Relaxed structures: Mg3Y

One point defect at a time was put into Mg3Y: Mg vacancy (next to 8 Mg); Y vacancy. The perfect cell has 32 atoms. Its lattice was held, and the atoms relaxed.

Mg3Y (Fm-3m), relaxed in r2SCAN (our DFT code):
{"group": "Fm-3m", "cell": {"a": 7.312}, "sites": [["Mg", "4b", 0, 0, 0.5], ["Mg", "8c", 0.25, 0.25, 0.25], ["Y", "4a", 0, 0, 0]]}

Mg3Y (Fm-3m), relaxed in mBEEF (VASP):
{"group": "Fm-3m", "cell": {"a": 7.291}, "sites": [["Mg", "4b", 0, 0, 0.5], ["Mg", "8c", 0.25, 0.25, 0.25], ["Y", "4a", 0, 0, 0]]}

A neutral Mg vacancy (next to 8 Mg) in Mg3Y (Fm-3m), 32-atom cell, relaxed in r2SCAN (our DFT code):
{"group": "Fm-3m", "cell": {"a": 14.625}, "sites": [["Mg", "4a", 0, 0, 0], ["Mg", "24d", 0, 0.25, 0.25], ["Mg", "32f", 0.1195, 0.1195, 0.3805], ["Mg", "32f", 0.1264, 0.1264, 0.1264], ["Y", "8c", 0.25, 0.25, 0.25], ["Y", "24e", 0, 0, 0.2413]]}

A neutral Mg vacancy (next to 8 Mg) in Mg3Y (Fm-3m), 32-atom cell, relaxed in PBEsol (VASP):
{"group": "Fm-3m", "cell": {"a": 14.51}, "sites": [["Mg", "4a", 0, 0, 0], ["Mg", "24d", 0, 0.25, 0.25], ["Mg", "32f", 0.1191, 0.1191, 0.3809], ["Mg", "32f", 0.1264, 0.1264, 0.1264], ["Y", "8c", 0.25, 0.25, 0.25], ["Y", "24e", 0, 0, 0.2414]]}

A neutral Mg vacancy (next to 8 Mg) in Mg3Y (Fm-3m), 32-atom cell, relaxed in mBEEF (VASP):
{"group": "Fm-3m", "cell": {"a": 14.581}, "sites": [["Mg", "4a", 0, 0, 0], ["Mg", "24d", 0, 0.25, 0.25], ["Mg", "32f", 0.1189, 0.1189, 0.3811], ["Mg", "32f", 0.1263, 0.1263, 0.1263], ["Y", "8c", 0.25, 0.25, 0.25], ["Y", "24e", 0, 0, 0.2416]]}

A neutral Y vacancy in Mg3Y (Fm-3m), 32-atom cell, relaxed in r2SCAN (our DFT code):
{"group": "Fm-3m", "cell": {"a": 14.625}, "sites": [["Mg", "8c", 0.25, 0.25, 0.25], ["Mg", "24e", 0, 0, 0.2564], ["Mg", "32f", 0.1148, 0.1148, 0.1148], ["Mg", "32f", 0.1248, 0.1248, 0.3752], ["Y", "4b", 0, 0, 0.5], ["Y", "24d", 0, 0.25, 0.25]]}

A neutral Y vacancy in Mg3Y (Fm-3m), 32-atom cell, relaxed in PBEsol (VASP):
{"group": "Fm-3m", "cell": {"a": 14.51}, "sites": [["Mg", "8c", 0.25, 0.25, 0.25], ["Mg", "24e", 0, 0, 0.2567], ["Mg", "32f", 0.1148, 0.1148, 0.1148], ["Mg", "32f", 0.125, 0.125, 0.375], ["Y", "4b", 0, 0, 0.5], ["Y", "24d", 0, 0.25, 0.25]]}

A neutral Y vacancy in Mg3Y (Fm-3m), 32-atom cell, relaxed in mBEEF (VASP):
{"group": "Fm-3m", "cell": {"a": 14.581}, "sites": [["Mg", "8c", 0.25, 0.25, 0.25], ["Mg", "24e", 0, 0, 0.256], ["Mg", "32f", 0.1139, 0.1139, 0.1139], ["Mg", "32f", 0.1247, 0.1247, 0.3753], ["Y", "4b", 0, 0, 0.5], ["Y", "24d", 0, 0.25, 0.25]]}
